Tetragonal NaAgSe from first principles

NaAgSe was derived from Cu2Se (Fm-3m) by replacing Cu by Na, then making a 2 + 2 superlattice of Na and Ag (001) planes.

How was it computed?
r2SCAN: meta-GGA DFT (VASP), gave the structure
PBEsol: plane-wave DFT (VASP), relaxed for itself
SevenNet-l3i5: machine-learned potential, relaxed for itself

Computing times, on virtual CPUs of a shared Intel Xeon server
Method | k-points | One run
r2SCAN (VASP) | 5×5×2 | not given
r2SCAN (GPAW) | 5×5×2 | 6.4 min on 8 CPUs
PBEsol (VASP) | 5×5×2 | not given
rSCAN (GPAW) | 5×5×2 | 6.7 min on 8 CPUs
SevenNet-l3i5 | n/a | under 1 s on 1 CPU
One run is the wall time to compute the 12-atom cell from scratch, at fixed geometry with those k-points, plus any analysis of its bands, orbitals and charges, which differs between methods.

A machine-learned potential finds that this structure, once disturbed, distorts and gains at least 5 meV per atom.

Where are the atoms?
data_NaAgSe
_symmetry_space_group_name_H-M 'P4/mmm'
_symmetry_Int_Tables_number 123
_cell_length_a 4.671
_cell_length_b 4.671
_cell_length_c 12.91
_cell_angle_alpha 90
_cell_angle_beta 90
_cell_angle_gamma 90
loop_
_atom_site_label
_atom_site_fract_x
_atom_site_fract_y
_atom_site_fract_z
Ag1 0 0.5 0.3829
Na1 0 0.5 0.1328
Se1 0 0 0.2642
Se2 0.5 0.5 0
Se3 0.5 0.5 0.5

What does the calculation predict?
Property | r2SCAN | PBEsol | SevenNet-l3i5
Band gap (eV) | 0.42 | 0.00 | n/a
Formation energy (eV/atom) | −0.669 | −0.499 | −0.562
Volume per atom (Å³) | 23.47 | 22.93 | 24.27
Bulk modulus (GPa) | n/a | n/a | 37
Harmonic-mean electron mass (m_e) | 0.112 | n/a | n/a
Harmonic-mean hole mass (m_e) | 0.38 | n/a | n/a

In r2SCAN the gap is direct in this ordered cell; the valence edge is mainly Se p and Ag d; the conduction edge is mainly Ag s and Se s.

What is known of its stability?
At 0 K, PBEsol finds it unstable, with imaginary vibration at the zone centre (down to 45i cm⁻¹).